Ni7PdAl4 (Pm)

This crystal was derived from Pt2Al (Pnma) by replacing 87.5% of the Pt by Ni in an ordered pattern, then replacing Pt by Pd.

Our DFT code relaxed the cell in r2SCAN, with our DFT code's soft PAW datasets, plane waves to 500 eV, Gaussian smearing of 0.1 eV. A copy was also relaxed with the hybrid HSE06 (our DFT code), the machine-learned potential MACE-MPA-0 and the hybrid HISS (our DFT code).

Computing times, on virtual CPUs of a shared AMD EPYC server
Method | k-points | One run
r2SCAN (our DFT code) | 6×8×4 | 2 min on 1 CPU
rMS-RPBEl (VASP) | 6×8×4 | not given
r2SCAN+rVV10 (our DFT code) | 6×8×4 | 83 s on 1 CPU
HISS (our DFT code) | 6×8×4 | 1.7 min on 6 CPUs
HSE06 (our DFT code) | 6×8×4 | 88 s on 6 CPUs
MACE-MPA-0 | n/a | under 1 s on 1 CPU
One run is the wall time to compute the 12-atom cell from scratch, at fixed geometry with those k-points, plus any analysis of its bands, orbitals and charges, which differs between methods.

The properties listed below are for a state with no moment on Ni. HSE06 tends to make a metal's bands too wide and its moments too large, so a GGA is often nearer to measurement. HISS tends to make a metal's bands too wide and its moments too large, so a GGA is often nearer to measurement. HISS is a doubly range-separated hybrid on PBE, with exact exchange only at middle range. The density of states is a broadened average over interpolated bands, and can be 20% or more from the value at the Fermi level itself.

The crystal is monoclinic (Pm). Its primitive cell in POSCAR format:
Ni7PdAl4
1.0
5.0184 0 0.0221
0 3.7715 0
0.0324 0 7.3879
Al Pd Ni
4 1 7
Direct
0.6733 0.25 0.3956
0.3197 0.75 0.5932
0.8364 0.75 0.9076
0.1698 0.25 0.1
0.5679 0.25 0.7308
0.4308 0.75 0.2645
0.9325 0.75 0.2356
0.068 0.25 0.7679
0.656 0.25 0.077
0.3396 0.75 0.9332
0.8522 0.75 0.5681
0.1539 0.25 0.4266

Method | Formation energy (eV/atom) | Volume per atom (Å³) | Bulk modulus (GPa) | Density of states within 0.4 eV of E_F (states/eV per atom)
r2SCAN | −0.515 | 11.65 | n/a | 0.57
HSE06 | −0.558 | 11.65 | n/a | 0.37
MACE-MPA-0 | −0.529 | 11.95 | 165 | n/a
HISS | n/a | 11.50 | n/a | 0.34

It has no band gap in r2SCAN, and the states at the Fermi level are mainly Ni d. It has none in HISS or HSE06 either.

At 0 K, MACE-MPA-0 finds no imaginary vibration in a supercell of 48 atoms.